Relaxed structures: Sc6O5

One point defect at a time was put into Sc6O5: O vacancy (site 2 of 3); O vacancy (site 3 of 3); Sc vacancy (site 1 of 2). The perfect cell has 33 atoms. Its lattice was held, and the atoms relaxed.

Sc6O5 (C2/m), relaxed in r2SCAN+rVV10:
{"group": "C2/m", "cell": {"a": 5.458, "b": 9.419, "c": 5.446, "beta": 109.58}, "sites": [["O", "2a", 0, 0, 0], ["O", "4g", 0, 0.3334, 0], ["O", "4h", 0, 0.1657, 0.5], ["Sc", "4i", 0.2465, 0, 0.7539], ["Sc", "8j", 0.248, 0.1691, 0.2482]]}

A neutral O vacancy (site 2 of 3) in Sc6O5 (C2/m), 33-atom cell, relaxed in r2SCAN:
32
Lattice="-0.9011 -4.7212 -5.1459 -0.9011 4.7212 -5.1459 7.3074 0 -5.1416" pbc="T T T"
Sc 3.724 -0.005 -14.166
Sc 5.511 -3.117 -11.573
Sc 5.451 -0.005 -11.557
Sc 2.751 1.554 -11.569
Sc 5.542 3.12 -11.554
O 6.372 -4.705 -10.282
O 3.704 0.016 -10.295
O 6.369 1.535 -10.297
Sc 1.829 -3.108 -9.007
Sc 4.535 -1.602 -9.022
Sc 1.9 0.014 -9.04
Sc -0.884 1.554 -9.012
Sc 4.566 1.604 -9.003
Sc 1.838 3.116 -8.969
O 5.489 -3.124 -7.715
O 2.775 -1.565 -7.684
O 2.771 1.572 -7.717
O 5.489 3.147 -7.715
Sc 0.931 -1.605 -6.466
Sc 0.869 -4.707 -6.395
Sc 3.611 0.034 -6.401
Sc 0.94 1.613 -6.428
Sc 3.713 3.116 -6.43
O 4.566 -1.577 -5.167
O 1.835 -3.111 -5.144
O -0.896 -1.577 -5.122
O 1.835 -0.04 -5.144
O 4.609 1.535 -5.134
Sc 0.06 0.034 -3.888
Sc -0.043 3.116 -3.859
O 0.895 -1.565 -2.605
O 0.9 1.572 -2.572

A neutral O vacancy (site 2 of 3) in Sc6O5 (C2/m), 33-atom cell, relaxed in PBEsol:
32
Lattice="-0.8963 -4.6898 -5.1059 -0.8963 4.6898 -5.1059 7.2521 0 -5.0987" pbc="T T T"
Sc 3.697 0 -14.07
O 4.55 -1.56 -12.759
Sc 5.472 -3.092 -11.47
Sc 2.742 1.57 -11.466
Sc 5.491 3.093 -11.46
Sc 5.402 0 -11.448
O 6.342 -4.683 -10.199
O 3.654 0.007 -10.213
O 6.334 1.533 -10.212
Sc 4.504 -1.597 -8.952
Sc 1.892 0.027 -8.953
Sc 1.818 -3.101 -8.931
Sc 4.524 1.598 -8.942
Sc 1.81 3.085 -8.921
O 5.446 -3.117 -7.653
O 2.744 -1.559 -7.639
O 2.743 1.569 -7.648
Sc 0.851 -4.663 -6.36
Sc 0.934 -1.605 -6.392
Sc 0.925 1.588 -6.382
Sc 3.691 3.088 -6.382
Sc 3.577 0.024 -6.345
O 1.82 -3.124 -5.104
O -0.894 -1.557 -5.09
O 4.533 -1.557 -5.117
O 1.82 -0.021 -5.104
O 4.558 1.533 -5.094
Sc 0.063 0.024 -3.862
Sc 0.001 -3.119 -3.847
Sc -0.052 3.088 -3.825
O 0.895 -1.559 -2.568
O 0.896 1.569 -2.559

A neutral O vacancy (site 2 of 3) in Sc6O5 (C2/m), 33-atom cell, relaxed in r2SCAN+rVV10:
32
Lattice="-0.8997 -4.7094 -5.1319 -0.8997 4.7094 -5.1319 7.2868 0 -5.126" pbc="T T T"
Sc 3.711 -0.005 -14.125
Sc 5.493 -3.11 -11.54
Sc 5.435 -0.005 -11.525
Sc 2.742 1.55 -11.537
Sc 5.523 3.112 -11.521
O 6.354 -4.693 -10.253
O 3.691 0.016 -10.265
O 6.352 1.532 -10.267
Sc 1.822 -3.103 -8.981
Sc 4.522 -1.597 -8.997
Sc 1.89 0.014 -9.014
Sc -0.883 1.55 -8.987
Sc 4.552 1.599 -8.978
Sc 1.831 3.109 -8.946
O 5.473 -3.117 -7.693
O 2.765 -1.561 -7.664
O 2.761 1.568 -7.695
O 5.473 3.139 -7.693
Sc 0.869 -4.695 -6.378
Sc 0.927 -1.6 -6.446
Sc 3.601 0.033 -6.383
Sc 0.936 1.607 -6.411
Sc 3.701 3.109 -6.411
O 4.552 -1.572 -5.151
O 1.829 -3.105 -5.13
O -0.894 -1.572 -5.109
O 1.829 -0.038 -5.13
O 4.593 1.532 -5.119
Sc 0.058 0.033 -3.877
Sc -0.043 3.109 -3.849
O 0.893 -1.561 -2.596
O 0.897 1.568 -2.564

A neutral O vacancy (site 3 of 3) in Sc6O5 (C2/m), 33-atom cell, relaxed in r2SCAN:
32
Lattice="-0.9011 -4.7212 -5.1459 -0.9011 4.7212 -5.1459 7.3074 0 -5.1416" pbc="T T T"
Sc 3.723 -0.002 -14.174
O 4.585 1.571 -12.859
Sc 5.5 -3.103 -11.562
Sc 5.516 -0.02 -11.592
Sc 5.514 3.143 -11.587
Sc -0.014 -0.021 -11.509
O 0.954 -1.563 -10.293
O 6.386 -1.563 -10.285
O 3.67 0.012 -10.289
O 0.972 1.57 -10.254
O 6.368 1.57 -10.324
O 3.67 3.127 -10.289
Sc 1.841 -3.103 -9.016
Sc 4.56 -1.606 -9.025
Sc 1.825 -0.02 -8.986
Sc 4.597 1.584 -9.002
Sc 1.826 3.143 -8.991
O 2.775 -1.561 -7.711
O 2.756 1.571 -7.719
O 0.016 3.139 -7.718
O 5.466 3.161 -7.721
Sc 3.645 -3.138 -6.43
Sc 0.965 -1.586 -6.386
Sc 3.617 -0.002 -6.404
Sc 0.938 1.609 -6.391
Sc 3.681 3.115 -6.407
O 7.264 0.002 -5.168
O 1.879 0.002 -5.118
O 4.571 1.568 -5.143
Sc -0.004 -3.112 -3.9
Sc 0.047 -0.021 -3.927
Sc -0.031 3.135 -3.905

A neutral O vacancy (site 3 of 3) in Sc6O5 (C2/m), 33-atom cell, relaxed in PBEsol:
32
Lattice="-0.8963 -4.6898 -5.1059 -0.8963 4.6898 -5.1059 7.2521 0 -5.0987" pbc="T T T"
O 4.547 1.558 -12.757
Sc 5.445 -3.083 -11.452
Sc 5.441 -0.011 -11.473
Sc 5.476 3.105 -11.476
Sc -0.014 -0.031 -11.42
O 0.934 -1.552 -10.201
O 6.345 -1.552 -10.213
O 3.64 0.007 -10.207
O 0.944 1.55 -10.192
O 6.335 1.55 -10.222
O 3.64 3.121 -10.207
Sc 1.834 -3.083 -8.962
Sc 4.523 -1.601 -8.954
Sc 4.593 4.685 -8.962
Sc 1.838 -0.011 -8.941
Sc 4.548 1.587 -8.943
Sc 1.803 3.105 -8.939
O 2.742 -1.553 -7.652
O 2.732 1.558 -7.657
O 5.433 3.137 -7.656
Sc 3.628 -3.102 -6.365
Sc 3.652 3.089 -6.354
Sc 0.964 -1.571 -6.331
Sc 3.583 -0.005 -6.346
Sc 0.932 1.607 -6.344
O 1.846 0.009 -5.083
O 7.226 0.009 -5.119
O 4.536 1.551 -5.101
Sc -0.008 -3.083 -3.866
Sc 0.041 -0.031 -3.896
Sc -0.04 3.119 -3.879
O 0.91 -1.563 -2.552

A neutral O vacancy (site 3 of 3) in Sc6O5 (C2/m), 33-atom cell, relaxed in r2SCAN+rVV10:
32
Lattice="-0.8997 -4.7094 -5.1319 -0.8997 4.7094 -5.1319 7.2868 0 -5.126" pbc="T T T"
Sc 3.709 -0.002 -14.134
O 4.57 1.567 -12.823
Sc 5.498 -0.02 -11.559
Sc 5.496 3.134 -11.553
Sc 5.483 -3.096 -11.529
Sc -0.015 -0.021 -11.479
O 0.948 -1.559 -10.264
O 6.368 -1.559 -10.256
O 3.658 0.011 -10.26
O 6.351 1.565 -10.294
O 3.658 3.119 -10.26
O 0.966 1.565 -10.226
Sc 1.834 -3.096 -8.991
Sc 4.547 -1.601 -8.999
Sc 1.818 -0.02 -8.961
Sc 4.582 1.579 -8.977
Sc 1.82 3.134 -8.967
O 2.765 -1.557 -7.689
O 2.747 1.567 -7.697
O 0.015 3.132 -7.697
O 5.451 3.152 -7.699
Sc 3.634 -3.13 -6.411
Sc 0.961 -1.581 -6.368
Sc 3.608 -0.002 -6.386
Sc 0.934 1.604 -6.374
Sc 3.67 3.108 -6.389
O 7.245 0.003 -5.152
O 1.871 0.003 -5.104
O 4.558 1.564 -5.128
Sc -0.005 -3.105 -3.888
Sc 0.044 -0.021 -3.915
Sc -0.031 3.128 -3.894

A neutral Sc vacancy (site 1 of 2) in Sc6O5 (C2/m), 33-atom cell, relaxed in r2SCAN:
32
Lattice="-0.9011 -4.7212 -5.1459 -0.9011 4.7212 -5.1459 7.3074 0 -5.1416" pbc="T T T"
O 5.502 0 -15.401
Sc 3.721 0 -14.149
Sc 5.506 -3.087 -11.555
Sc 2.809 -1.566 -11.578
Sc 2.809 1.566 -11.578
Sc 5.506 3.087 -11.555
O 3.685 -3.128 -10.305
O 3.607 0 -10.277
O 3.685 3.128 -10.305
Sc 4.567 -1.548 -9.08
Sc 4.567 1.548 -9.08
Sc 1.834 -3.113 -9.007
Sc -0.912 -1.561 -8.962
Sc 1.821 0 -8.999
Sc -0.912 1.561 -8.962
Sc 1.834 3.113 -9.007
O 5.468 -3.064 -7.79
O 5.468 3.064 -7.79
O -0.012 -3.128 -7.709
O 2.781 -1.566 -7.723
O 2.781 1.566 -7.723
O -0.012 3.128 -7.709
Sc 0.932 -1.605 -6.409
Sc 3.622 0 -6.406
Sc 0.932 1.605 -6.409
O 1.806 0 -5.161
O 1.836 -3.142 -5.147
O -0.836 -1.646 -5.096
O -0.836 1.646 -5.096
O 1.836 3.142 -5.147
Sc 0.032 0 -3.896
Sc 1.789 0 -1.258

A neutral Sc vacancy (site 1 of 2) in Sc6O5 (C2/m), 33-atom cell, relaxed in PBEsol:
32
Lattice="-0.8963 -4.6898 -5.1059 -0.8963 4.6898 -5.1059 7.2521 0 -5.0987" pbc="T T T"
O 5.457 0 -15.285
Sc 3.7 0 -14.042
Sc 5.467 -3.055 -11.459
Sc 2.789 -1.569 -11.478
Sc -0.027 0 -11.452
Sc 2.789 1.569 -11.478
Sc 5.467 3.055 -11.459
O 3.656 -3.118 -10.219
O 0.922 -1.557 -10.211
O 3.592 0 -10.203
O 0.922 1.557 -10.211
O 3.656 3.118 -10.219
Sc 4.525 -1.55 -9.007
Sc 4.525 1.55 -9.007
Sc 1.814 -3.082 -8.947
Sc -0.917 -1.561 -8.897
Sc 1.826 0 -8.943
Sc -0.917 1.561 -8.897
Sc 1.814 3.082 -8.947
O -0.006 -3.112 -7.652
O 5.424 -3.056 -7.715
O 2.753 -1.555 -7.662
O 2.753 1.555 -7.662
O -0.006 3.112 -7.652
O 5.424 3.056 -7.715
Sc 0.922 -1.6 -6.35
Sc 0.922 1.6 -6.35
Sc 3.586 0 -6.347
O -0.844 -1.618 -5.06
O 1.796 0 -5.115
O -0.844 1.618 -5.06
Sc 0.034 0 -3.875

A neutral Sc vacancy (site 1 of 2) in Sc6O5 (C2/m), 33-atom cell, relaxed in r2SCAN+rVV10:
32
Lattice="-0.8997 -4.7094 -5.1319 -0.8997 4.7094 -5.1319 7.2868 0 -5.126" pbc="T T T"
O 5.484 0 -15.36
Sc 3.707 0 -14.108
Sc 5.489 -3.079 -11.522
Sc 2.798 -1.562 -11.545
Sc -0.014 0 -11.518
Sc 2.798 1.562 -11.545
Sc 5.489 3.079 -11.522
O 3.673 -3.122 -10.275
O 3.601 0 -10.25
O 3.673 3.122 -10.275
Sc 4.553 -1.545 -9.053
Sc 4.553 1.545 -9.053
Sc 1.828 -3.106 -8.982
Sc 1.816 0 -8.975
Sc 1.828 3.106 -8.982
Sc -0.91 -1.556 -8.937
Sc -0.91 1.556 -8.937
O 5.453 -3.061 -7.764
O 5.453 3.061 -7.764
O -0.012 -3.121 -7.689
O 2.771 -1.562 -7.7
O 2.771 1.562 -7.7
O -0.012 3.121 -7.689
Sc 0.926 -1.599 -6.392
Sc 3.613 0 -6.388
Sc 0.926 1.599 -6.392
O 1.829 -3.134 -5.133
O -0.837 -1.638 -5.083
O 1.801 0 -5.146
O -0.837 1.638 -5.083
O 1.829 3.134 -5.133
Sc 0.029 0 -3.885
